Tetragonal Mo3Ga2 from first principles

This crystal was built from Mo3B2 (P4/mbm) by replacing B by Al, then replacing Al by Ga.

How was it computed?
Structure relaxed by r2SCAN in the program VASP. Relaxed separately: PBEsol (VASP), the machine-learned potential PET-OMat-S and LAK (VASP).

Computing times, on virtual CPUs of a shared Intel Xeon server
Method | k-points | One run
r2SCAN (VASP) | 5×5×10 | 4.8 min on 1 CPU
PBEsol (VASP) | 5×5×10 | 2.1 min on 1 CPU
LAK (VASP) | 5×5×10 | 2.5 min on 4 CPUs
PET-OMat-S | n/a | under 1 s on 1 CPU
One run is the wall time to compute the 10-atom cell from scratch, at fixed geometry with those k-points, plus any analysis of its bands, orbitals and charges, which differs between methods.

A machine-learned potential finds that this structure, once disturbed, distorts and gains at least 11 meV per atom. Optical values are for the mean permittivity over polarisations, from direct transitions, broadened by 0.1 eV or more, and lack excitons, local fields and phonons. They have a k-mesh of their own (8×8×16), which can leave them a few per cent off. Free electrons have Gaussian fillings of 0.2 eV here, and an assumed damping of 0.1 eV. In tests on known metals, the reflectance of orange or red light was typically 5 points off, but up to 30 in coloured ones such as copper and gold. In tests on known crystals, the index and extinction at 193 nm were typically 0.1 off, and at times 0.6. The density of states is a broadened average over interpolated bands, and can be 20% or more from the value at the Fermi level itself.

Where are the atoms?
Tetragonal, P4/mbm (No. 127), with a = 6.723 Å, c = 3.351 Å
Ga 4g (0.130, 0.370, 0)
Mo 2a (0, 0, 0), 4h (0.329, 0.171, 1/2)

What does the calculation predict?
Property | r2SCAN | PBEsol | PET-OMat-S | LAK
Formation energy (eV/atom) | 0.035 | 0.035 | 0.075 | 0.024
Volume per atom (Å³) | 15.15 | 14.91 | 15.38 | 15.81
Reflectance at 589 nm (%) | 46.2 | 48.9 | n/a | 45.7
Refractive index at 589 nm | 3.50 | 3.96 | n/a | 3.38
Extinction coefficient at 193 nm | 1.80 | 1.69 | n/a | 1.72
Bulk modulus (GPa) | n/a | 220 | n/a | n/a
Density of states at E_F (states/eV per atom) | 0.68 | 0.75 | n/a | 0.70
Shear modulus (GPa) | n/a | 100 | n/a | n/a

It has no band gap in r2SCAN, and the states at the Fermi level are mainly Mo d. In GPAW, PBEsol gives an extinction coefficient at 193 nm of 1.55 (while in VASP it gives 1.69).

What is known of its stability?
At 0 K, PBEsol finds no imaginary vibration at the zone centre, though PET-OMat-S finds it unstable against strain. In r2SCAN it is unstable against its elements.